Relaxed structures: ZnSe

The outermost plane of Se on both faces of a (11-20) film of ZnSe was replaced by S or Te. The film has 16 atoms in its cell. They relaxed, at the in-plane lattice that an earlier step gave it.

A (11-20) film of ZnSe, about 8 Å thick, relaxed in PBE (GPAW):
16
Lattice="6.6463 0 0 0 7.0108 0 0 0 19.0718" pbc="T T F"
Se 4.188 1.25 6.342
Se 0.865 5.761 6.342
Zn 6.447 0.794 7.01
Zn 3.124 6.216 7.01
Zn 3.417 2.302 8.414
Zn 0.094 4.709 8.414
Se 0.901 2.335 8.553
Se 4.224 4.675 8.553
Se 4.224 1.17 10.518
Se 0.901 5.841 10.518
Zn 0.094 1.203 10.658
Zn 3.417 5.807 10.658
Zn 3.124 2.711 12.062
Zn 6.447 4.3 12.062
Se 0.865 2.256 12.729
Se 4.188 4.755 12.729

A (11-20) film of ZnSe, about 8 Å thick, relaxed in PBE+D3(BJ) (our DFT code):
16
Lattice="6.6463 0 0 0 7.0108 0 0 0 19.0718" pbc="T T F"
Se 4.192 1.237 6.4
Se 0.868 5.774 6.4
Zn 6.444 0.793 7.075
Zn 3.121 6.218 7.075
Zn 3.411 2.3 8.445
Zn 0.088 4.711 8.445
Se 0.908 2.355 8.567
Se 4.231 4.656 8.567
Se 4.231 1.151 10.505
Se 0.908 5.86 10.505
Zn 0.088 1.205 10.627
Zn 3.411 5.805 10.627
Zn 3.121 2.712 11.997
Zn 6.444 4.299 11.997
Se 0.868 2.268 12.672
Se 4.192 4.742 12.672

A (11-20) film of ZnSe, about 8 Å thick, with S for the outermost Se, relaxed in PBE (GPAW):
16
Lattice="6.6463 0 0 0 7.0108 0 0 0 19.3857" pbc="T T F"
S 4.216 1.143 6.698
S 0.893 5.868 6.698
Zn 6.395 0.752 7.236
Zn 3.071 6.259 7.236
Zn 3.437 2.27 8.58
Zn 0.113 4.741 8.58
Se 0.907 2.358 8.677
Se 4.23 4.653 8.677
Se 4.23 1.147 10.709
Se 0.907 5.864 10.709
Zn 0.113 1.236 10.806
Zn 3.437 5.775 10.806
Zn 3.071 2.753 12.15
Zn 6.395 4.257 12.15
S 0.893 2.363 12.688
S 4.216 4.648 12.688

A (11-20) film of ZnSe, about 8 Å thick, with Te for the outermost Se, relaxed in PBE (GPAW):
16
Lattice="6.6463 0 0 0 7.0108 0 0 0 19.3857" pbc="T T F"
Te 4.155 1.412 6.233
Te 0.832 5.599 6.233
Zn 6.531 0.85 7.055
Zn 3.208 6.161 7.055
Zn 3.382 2.376 8.552
Zn 0.059 4.635 8.552
Se 0.886 2.282 8.757
Se 4.209 4.729 8.757
Se 4.209 1.223 10.629
Se 0.886 5.787 10.629
Zn 0.059 1.13 10.834
Zn 3.382 5.881 10.834
Zn 3.208 2.656 12.331
Zn 6.531 4.355 12.331
Te 0.832 2.094 13.153
Te 4.155 4.917 13.153

A (11-20) film of ZnSe, about 8 Å thick, with Te for the outermost Se, relaxed in PBE+D3(BJ) (our DFT code):
16
Lattice="6.6463 0 0 0 7.0108 0 0 0 19.3857" pbc="T T F"
Te 4.157 1.405 6.289
Te 0.834 5.606 6.289
Zn 6.53 0.848 7.119
Zn 3.207 6.163 7.119
Zn 3.374 2.377 8.583
Zn 0.051 4.634 8.583
Se 0.892 2.3 8.777
Se 4.215 4.711 8.777
Se 4.215 1.205 10.609
Se 0.892 5.805 10.609
Zn 0.051 1.128 10.802
Zn 3.374 5.883 10.802
Zn 3.207 2.657 12.267
Zn 6.53 4.354 12.267
Te 0.834 2.101 13.096
Te 4.157 4.91 13.096
